Computed properties of ScAlO3 (R3)

This crystal was built from ScAlO3 (R3c; itself made from Al2O3 by substitution) by rearranging the Al and Sc atoms into a pattern of space group R3.

Method
The geometry is from PBE (VASP, 520 eV cutoff) under symmetry constraints. Single-point runs followed with the hybrid HSEsol (VASP). Values from the machine-learned potential SevenNet-0 follow a separate relaxation.

Computing times, on virtual CPUs of a shared server
Method | k-points | One run
PBE (VASP) | 5×5×5 | 3.6 min on 2 CPUs
mBJ (VASP) | 5×5×5 | 2.8 min on 8 CPUs
HSEsol (VASP) | 3×3×3 | 12 min on 12 CPUs
SevenNet-0 | n/a | under 1 s on 1 CPU
One run is the wall time to compute the 20-atom cell from scratch, at fixed geometry with those k-points, plus any analysis of its bands, orbitals and charges, which differs between methods.

The HSEsol k-mesh misses a band edge, which was reached by a step of 0.15 eV along the PBE bands.

Properties
Band gap (eV): PBE gives 4.36, HSEsol gives 6.21
Formation energy (eV/atom): PBE gives −3.205, SevenNet-0 gives −3.250
Volume per atom (Å³): PBE gives 10.33, SevenNet-0 gives 10.30
Bulk modulus (GPa): SevenNet-0 gives 195

In PBE the gap is nearly direct in this ordered cell; the valence edge is mainly O p; the conduction edge is mainly Sc d.

Stability
At 0 K, SevenNet-0 finds no imaginary vibration in a supercell of 80 atoms. In PBE another ordering, of space group R3c, lies 29 meV/atom lower.

Structure
data_ScAlO3
_symmetry_space_group_name_H-M 'R3'
_symmetry_Int_Tables_number 146
_cell_length_a 5.099
_cell_length_b 5.099
_cell_length_c 27.542
_cell_angle_alpha 90
_cell_angle_beta 90
_cell_angle_gamma 120
loop_
_atom_site_label
_atom_site_fract_x
_atom_site_fract_y
_atom_site_fract_z
O1 0.0479 0.353 0.2956
O2 0.0024 0.2828 0.1238
O3 0.3403 0.3031 0.2077
O4 0.3293 0.3455 0.0398
Al1 0 0 0.1742
Al2 0 0 0.6756
Sc1 0 0 0.4261
Sc2 0 0 0.9333
Al3 0 0 0.0721
Sc3 0 0 0.5703
Al4 0 0 0.3252
Sc4 0 0 0.8222